Relaxed structures: C13H17Cl2N5O2Pt

In C13H17Cl2N5O2Pt, every Cl atom was replaced by F, Br or I. Each began in the structure of C13H17Cl2N5O2Pt, and the atoms and the lattice relaxed within its symmetry.

C13H17Cl2N5O2Pt (P-1), relaxed in rVV10 (our DFT code):
{"group": "P-1", "cell": {"a": 6.697, "b": 11.544, "c": 12.068, "alpha": 67.08, "beta": 80.65, "gamma": 77.74}, "sites": [["C", "2i", 0.1378, 0.5405, 0.3159], ["C", "2i", 0.1492, 0.4152, 0.3992], ["C", "2i", 0.1519, 0.8096, 0.0748], ["C", "2i", 0.1723, 0.5604, 0.1931], ["C", "2i", 0.1757, 0.6803, 0.0903], ["C", "2i", 0.1792, 0.8746, 0.9505], ["C", "2i", 0.1913, 0.3117, 0.3613], ["C", "2i", 0.2211, 0.3358, 0.2377], ["C", "2i", 0.2609, 0.2455, 0.1765], ["C", "2i", 0.2815, 0.1124, 0.2135], ["C", "2i", 0.2978, 0.8561, 0.5529], ["C", "2i", 0.3178, 0.0881, 0.1073], ["C", "2i", 0.4904, 0.7327, 0.3147], ["Cl", "2i", 0.0807, 0.1331, 0.6635], ["Cl", "2i", 0.3082, 0.5327, 0.7755], ["H", "2i", 0.1031, 0.6224, 0.3437], ["H", "2i", 0.1153, 0.8485, 0.1458], ["H", "2i", 0.1253, 0.3958, 0.4957], ["H", "2i", 0.1409, 0.895, 0.5257], ["H", "2i", 0.1728, 0.9751, 0.8954], ["H", "2i", 0.1981, 0.215, 0.4276], ["H", "2i", 0.2521, 0.8059, 0.8027], ["H", "2i", 0.2596, 0.9692, 0.6473], ["H", "2i", 0.2712, 0.0429, 0.3047], ["H", "2i", 0.2782, 0.1706, 0.7555], ["H", "2i", 0.3231, 0.7524, 0.5782], ["H", "2i", 0.3355, 0.7872, 0.3205], ["H", "2i", 0.3388, 0.2156, 0.9197], ["H", "2i", 0.3474, 0.9984, 0.0936], ["H", "2i", 0.4088, 0.8972, 0.4765], ["H", "2i", 0.4383, 0.2901, 0.602], ["H", "2i", 0.4822, 0.6437, 0.3043], ["N", "2i", 0.2122, 0.4584, 0.1585], ["N", "2i", 0.215, 0.6698, 0.9794], ["N", "2i", 0.2167, 0.7882, 0.896], ["N", "2i", 0.2838, 0.298, 0.0528], ["N", "2i", 0.318, 0.201, 0.0125], ["O", "2i", 0.329, 0.881, 0.6566], ["O", "2i", 0.3855, 0.1931, 0.7884], ["Pt", "2i", 0.2576, 0.4904, 0.9828]]}

C13H17F2N5O2Pt (P-1), relaxed in r2SCAN+D3(BJ) (our DFT code):
{"group": "P-1", "cell": {"a": 6.499, "b": 11.295, "c": 11.939, "alpha": 109.16, "beta": 104.52, "gamma": 104.98}, "sites": [["C", "2i", 0.1252, 0.8732, 0.4141], ["C", "2i", 0.1472, 0.6682, 0.6576], ["C", "2i", 0.1514, 0.1325, 0.9777], ["C", "2i", 0.2427, 0.2134, 0.1076], ["C", "2i", 0.2794, 0.3444, 0.1168], ["C", "2i", 0.3754, 0.4784, 0.2192], ["C", "2i", 0.4046, 0.9324, 0.0975], ["C", "2i", 0.4296, 0.7873, 0.1811], ["C", "2i", 0.4328, 0.346, 0.5694], ["C", "2i", 0.4386, 0.2502, 0.6177], ["C", "2i", 0.4588, 0.7069, 0.2519], ["C", "2i", 0.4722, 0.5172, 0.3495], ["C", "2i", 0.4812, 0.9248, 0.2128], ["F", "2i", 0.1168, 0.12, 0.3096], ["F", "2i", 0.1208, 0.4588, 0.8052], ["H", "2i", 0.016, 0.371, 0.4217], ["H", "2i", 0.0474, 0.998, 0.3331], ["H", "2i", 0.0501, 0.8201, 0.7345], ["H", "2i", 0.0789, 0.764, 0.3739], ["H", "2i", 0.0839, 0.1783, 0.8139], ["H", "2i", 0.0939, 0.025, 0.9228], ["H", "2i", 0.1068, 0.9062, 0.5068], ["H", "2i", 0.1633, 0.587, 0.6852], ["H", "2i", 0.2398, 0.7792, 0.9047], ["H", "2i", 0.2678, 0.182, 0.1846], ["H", "2i", 0.2849, 0.7015, 0.6243], ["H", "2i", 0.3042, 0.9209, 0.4271], ["H", "2i", 0.3473, 0.309, 0.4674], ["H", "2i", 0.3605, 0.1438, 0.5552], ["H", "2i", 0.411, 0.0187, 0.0771], ["H", "2i", 0.4353, 0.9923, 0.6944], ["H", "2i", 0.4773, 0.4409, 0.3847], ["N", "2i", 0.1346, 0.2114, 0.9151], ["N", "2i", 0.2111, 0.3398, 0.9977], ["N", "2i", 0.3133, 0.8064, 0.0034], ["N", "2i", 0.3274, 0.717, 0.0524], ["N", "2i", 0.3721, 0.5737, 0.1748], ["O", "2i", 0.0233, 0.0957, 0.6714], ["O", "2i", 0.1572, 0.7766, 0.7644], ["Pt", "2i", 0.245, 0.5175, 0.9918]]}

C13H17F2N5O2Pt (P-1), relaxed in HSE06+D3(BJ) (our DFT code):
{"group": "P-1", "cell": {"a": 6.671, "b": 11.29, "c": 12.03, "alpha": 108.51, "beta": 105.68, "gamma": 104.81}, "sites": [["C", "2i", 0.1257, 0.8759, 0.4142], ["C", "2i", 0.1436, 0.6684, 0.6576], ["C", "2i", 0.1502, 0.1336, 0.9776], ["C", "2i", 0.2411, 0.2139, 0.1065], ["C", "2i", 0.2789, 0.3442, 0.1145], ["C", "2i", 0.3748, 0.478, 0.2162], ["C", "2i", 0.4002, 0.9293, 0.0923], ["C", "2i", 0.4258, 0.7849, 0.1759], ["C", "2i", 0.4367, 0.348, 0.5743], ["C", "2i", 0.444, 0.2527, 0.6231], ["C", "2i", 0.455, 0.7044, 0.2473], ["C", "2i", 0.4705, 0.5161, 0.3455], ["C", "2i", 0.4766, 0.9216, 0.2071], ["F", "2i", 0.1202, 0.4589, 0.8045], ["F", "2i", 0.1222, 0.1245, 0.3112], ["H", "2i", 0.0151, 0.3706, 0.4233], ["H", "2i", 0.0436, 0.8163, 0.7322], ["H", "2i", 0.0533, 0.0003, 0.3318], ["H", "2i", 0.0782, 0.7668, 0.376], ["H", "2i", 0.0829, 0.179, 0.8151], ["H", "2i", 0.0921, 0.0265, 0.9236], ["H", "2i", 0.1076, 0.9101, 0.5055], ["H", "2i", 0.1593, 0.5864, 0.6843], ["H", "2i", 0.2366, 0.7777, 0.9016], ["H", "2i", 0.2654, 0.1824, 0.1834], ["H", "2i", 0.2798, 0.7032, 0.6271], ["H", "2i", 0.3022, 0.9216, 0.4292], ["H", "2i", 0.3522, 0.3112, 0.4726], ["H", "2i", 0.3684, 0.1467, 0.5612], ["H", "2i", 0.4054, 0.0155, 0.0715], ["H", "2i", 0.4406, 0.996, 0.7005], ["H", "2i", 0.4763, 0.44, 0.3812], ["N", "2i", 0.1357, 0.2126, 0.9154], ["N", "2i", 0.2116, 0.3396, 0.9964], ["N", "2i", 0.3102, 0.8045, 0.9997], ["N", "2i", 0.325, 0.7158, 0.0487], ["N", "2i", 0.3704, 0.5725, 0.1715], ["O", "2i", 0.0154, 0.0932, 0.6733], ["O", "2i", 0.1505, 0.7738, 0.762], ["Pt", "2i", 0.2442, 0.5168, 0.9894]]}

C13H17I2N5O2Pt (P-1), relaxed in r2SCAN+D3(BJ) (VASP):
{"group": "P-1", "cell": {"a": 7.137, "b": 11.93, "c": 11.96, "alpha": 71.34, "beta": 82.39, "gamma": 81.94}, "sites": [["C", "2i", 0.1423, 0.7924, 0.0679], ["C", "2i", 0.1492, 0.5566, 0.3102], ["C", "2i", 0.1639, 0.4443, 0.3938], ["C", "2i", 0.1662, 0.8424, 0.9459], ["C", "2i", 0.1756, 0.6695, 0.0876], ["C", "2i", 0.178, 0.5644, 0.1908], ["C", "2i", 0.2013, 0.3418, 0.3595], ["C", "2i", 0.2269, 0.3538, 0.2394], ["C", "2i", 0.267, 0.2615, 0.1825], ["C", "2i", 0.292, 0.1371, 0.2217], ["C", "2i", 0.3315, 0.1042, 0.1194], ["C", "2i", 0.3543, 0.8239, 0.5529], ["C", "2i", 0.4646, 0.7882, 0.2765], ["H", "2i", 0.1033, 0.8378, 0.1338], ["H", "2i", 0.1149, 0.6369, 0.336], ["H", "2i", 0.1454, 0.4356, 0.4876], ["H", "2i", 0.1542, 0.9336, 0.8893], ["H", "2i", 0.2091, 0.2546, 0.4249], ["H", "2i", 0.2219, 0.8467, 0.5101], ["H", "2i", 0.2482, 0.7626, 0.8076], ["H", "2i", 0.2674, 0.9209, 0.6593], ["H", "2i", 0.2828, 0.0794, 0.3118], ["H", "2i", 0.2997, 0.1374, 0.7863], ["H", "2i", 0.3513, 0.2076, 0.9365], ["H", "2i", 0.3575, 0.8548, 0.2988], ["H", "2i", 0.3652, 0.0178, 0.1069], ["H", "2i", 0.3954, 0.7264, 0.2499], ["H", "2i", 0.4028, 0.7304, 0.5653], ["H", "2i", 0.4599, 0.2616, 0.646], ["H", "2i", 0.4637, 0.8781, 0.4968], ["I", "2i", 0.0895, 0.1112, 0.6562], ["I", "2i", 0.3115, 0.4997, 0.7654], ["N", "2i", 0.2103, 0.7535, 0.8971], ["N", "2i", 0.2167, 0.4637, 0.1599], ["N", "2i", 0.2171, 0.6481, 0.9813], ["N", "2i", 0.2895, 0.3005, 0.0617], ["N", "2i", 0.329, 0.204, 0.0255], ["O", "2i", 0.3263, 0.8395, 0.6679], ["O", "2i", 0.4042, 0.1568, 0.8208], ["Pt", "2i", 0.2612, 0.4774, 0.9896]]}

C13H17I2N5O2Pt (P-1), relaxed in HSE06+D3(BJ) (our DFT code):
{"group": "P-1", "cell": {"a": 7.221, "b": 12.024, "c": 12.08, "alpha": 70.42, "beta": 80.85, "gamma": 82.04}, "sites": [["C", "2i", 0.1418, 0.0656, 0.7889], ["C", "2i", 0.148, 0.3077, 0.5538], ["C", "2i", 0.1622, 0.3916, 0.442], ["C", "2i", 0.1663, 0.944, 0.8393], ["C", "2i", 0.1746, 0.0854, 0.6672], ["C", "2i", 0.1768, 0.1891, 0.5619], ["C", "2i", 0.1999, 0.3582, 0.3408], ["C", "2i", 0.2259, 0.2385, 0.354], ["C", "2i", 0.2667, 0.1818, 0.2628], ["C", "2i", 0.2915, 0.2218, 0.1396], ["C", "2i", 0.3313, 0.12, 0.1081], ["C", "2i", 0.3423, 0.5527, 0.8275], ["C", "2i", 0.4646, 0.2757, 0.7836], ["H", "2i", 0.1028, 0.1313, 0.8333], ["H", "2i", 0.1143, 0.3328, 0.6334], ["H", "2i", 0.1436, 0.4851, 0.4325], ["H", "2i", 0.1545, 0.887, 0.9303], ["H", "2i", 0.2074, 0.4244, 0.254], ["H", "2i", 0.2113, 0.5097, 0.8518], ["H", "2i", 0.2456, 0.8071, 0.7618], ["H", "2i", 0.2599, 0.6564, 0.9241], ["H", "2i", 0.2821, 0.3118, 0.0813], ["H", "2i", 0.3067, 0.7876, 0.1421], ["H", "2i", 0.352, 0.9381, 0.212], ["H", "2i", 0.3563, 0.2981, 0.8488], ["H", "2i", 0.3646, 0.1081, 0.0224], ["H", "2i", 0.3887, 0.566, 0.7341], ["H", "2i", 0.3977, 0.2502, 0.7224], ["H", "2i", 0.4508, 0.4952, 0.8793], ["H", "2i", 0.4601, 0.6468, 0.2666], ["I", "2i", 0.0909, 0.661, 0.1166], ["I", "2i", 0.313, 0.7659, 0.5022], ["N", "2i", 0.2098, 0.8964, 0.7518], ["N", "2i", 0.2156, 0.1592, 0.4629], ["N", "2i", 0.2157, 0.9801, 0.6474], ["N", "2i", 0.2892, 0.062, 0.3021], ["N", "2i", 0.3286, 0.0267, 0.2076], ["O", "2i", 0.3164, 0.6654, 0.8431], ["O", "2i", 0.4087, 0.821, 0.1612], ["Pt", "2i", 0.2604, 0.9895, 0.478]]}

C13H17Br2N5O2Pt (P-1), held on the lattice of C13H17Cl2N5O2Pt, relaxed in rVV10 (our DFT code):
{"group": "P-1", "cell": {"a": 6.697, "b": 11.544, "c": 12.069, "alpha": 67.08, "beta": 80.65, "gamma": 77.73}, "sites": [["Br", "2i", 0.067, 0.1294, 0.659], ["Br", "2i", 0.3046, 0.5368, 0.763], ["C", "2i", 0.1436, 0.5446, 0.3143], ["C", "2i", 0.1562, 0.4194, 0.398], ["C", "2i", 0.1602, 0.8124, 0.0712], ["C", "2i", 0.1762, 0.5639, 0.1916], ["C", "2i", 0.1799, 0.683, 0.0879], ["C", "2i", 0.1886, 0.8763, 0.9469], ["C", "2i", 0.1976, 0.3157, 0.3606], ["C", "2i", 0.2245, 0.3393, 0.2373], ["C", "2i", 0.2612, 0.2486, 0.1767], ["C", "2i", 0.2806, 0.1155, 0.2146], ["C", "2i", 0.314, 0.0905, 0.1089], ["C", "2i", 0.3181, 0.8588, 0.5468], ["C", "2i", 0.4947, 0.7389, 0.3144], ["H", "2i", 0.1092, 0.6266, 0.3419], ["H", "2i", 0.126, 0.8523, 0.1413], ["H", "2i", 0.1331, 0.4008, 0.4944], ["H", "2i", 0.1589, 0.8978, 0.524], ["H", "2i", 0.1855, 0.9763, 0.8916], ["H", "2i", 0.205, 0.2189, 0.4267], ["H", "2i", 0.2612, 0.8045, 0.801], ["H", "2i", 0.2707, 0.17, 0.7611], ["H", "2i", 0.2715, 0.0467, 0.3061], ["H", "2i", 0.2862, 0.9637, 0.6465], ["H", "2i", 0.335, 0.2169, 0.921], ["H", "2i", 0.3431, 0.0006, 0.0956], ["H", "2i", 0.3438, 0.7969, 0.3214], ["H", "2i", 0.3451, 0.7561, 0.5665], ["H", "2i", 0.4245, 0.9047, 0.4698], ["H", "2i", 0.4278, 0.2847, 0.6043], ["H", "2i", 0.4771, 0.6504, 0.3063], ["N", "2i", 0.2149, 0.4615, 0.1578], ["N", "2i", 0.2177, 0.6715, 0.9775], ["N", "2i", 0.2227, 0.7892, 0.8933], ["N", "2i", 0.2817, 0.3003, 0.053], ["N", "2i", 0.3136, 0.2029, 0.0135], ["O", "2i", 0.3564, 0.8765, 0.6531], ["O", "2i", 0.3818, 0.1913, 0.7917], ["Pt", "2i", 0.2568, 0.4923, 0.9819]]}

C13H17Br2N5O2Pt (P-1), held on the lattice of C13H17Cl2N5O2Pt, relaxed in HSE06+D3(BJ) (our DFT code):
{"group": "P-1", "cell": {"a": 6.808, "b": 11.579, "c": 12.065, "alpha": 67.0, "beta": 80.35, "gamma": 77.04}, "sites": [["Br", "2i", 0.0761, 0.134, 0.6614], ["Br", "2i", 0.3043, 0.5324, 0.7689], ["C", "2i", 0.1455, 0.5428, 0.3112], ["C", "2i", 0.1568, 0.419, 0.3944], ["C", "2i", 0.1602, 0.8076, 0.069], ["C", "2i", 0.178, 0.561, 0.1898], ["C", "2i", 0.1815, 0.6793, 0.0862], ["C", "2i", 0.1877, 0.8695, 0.9454], ["C", "2i", 0.1965, 0.3161, 0.3574], ["C", "2i", 0.2241, 0.3398, 0.235], ["C", "2i", 0.2609, 0.2497, 0.1742], ["C", "2i", 0.279, 0.1182, 0.2111], ["C", "2i", 0.3088, 0.8577, 0.5507], ["C", "2i", 0.3127, 0.0948, 0.1052], ["C", "2i", 0.4917, 0.7424, 0.3095], ["H", "2i", 0.1121, 0.6243, 0.3385], ["H", "2i", 0.1257, 0.8481, 0.1382], ["H", "2i", 0.1339, 0.4006, 0.4903], ["H", "2i", 0.154, 0.8965, 0.5257], ["H", "2i", 0.183, 0.9685, 0.8891], ["H", "2i", 0.2029, 0.2203, 0.4233], ["H", "2i", 0.258, 0.7974, 0.8026], ["H", "2i", 0.2684, 0.0493, 0.3016], ["H", "2i", 0.2745, 0.961, 0.6495], ["H", "2i", 0.2788, 0.1708, 0.7633], ["H", "2i", 0.3359, 0.2205, 0.9207], ["H", "2i", 0.3371, 0.7561, 0.569], ["H", "2i", 0.3394, 0.0065, 0.0906], ["H", "2i", 0.344, 0.8015, 0.3157], ["H", "2i", 0.4144, 0.9029, 0.4752], ["H", "2i", 0.4354, 0.2821, 0.6084], ["H", "2i", 0.4726, 0.6548, 0.3026], ["N", "2i", 0.2157, 0.4601, 0.1564], ["N", "2i", 0.219, 0.6671, 0.9776], ["N", "2i", 0.2224, 0.7821, 0.8941], ["N", "2i", 0.2824, 0.3011, 0.0523], ["N", "2i", 0.3132, 0.2065, 0.0124], ["O", "2i", 0.3388, 0.8743, 0.6562], ["O", "2i", 0.3853, 0.1922, 0.7932], ["Pt", "2i", 0.2575, 0.4901, 0.9833]]}
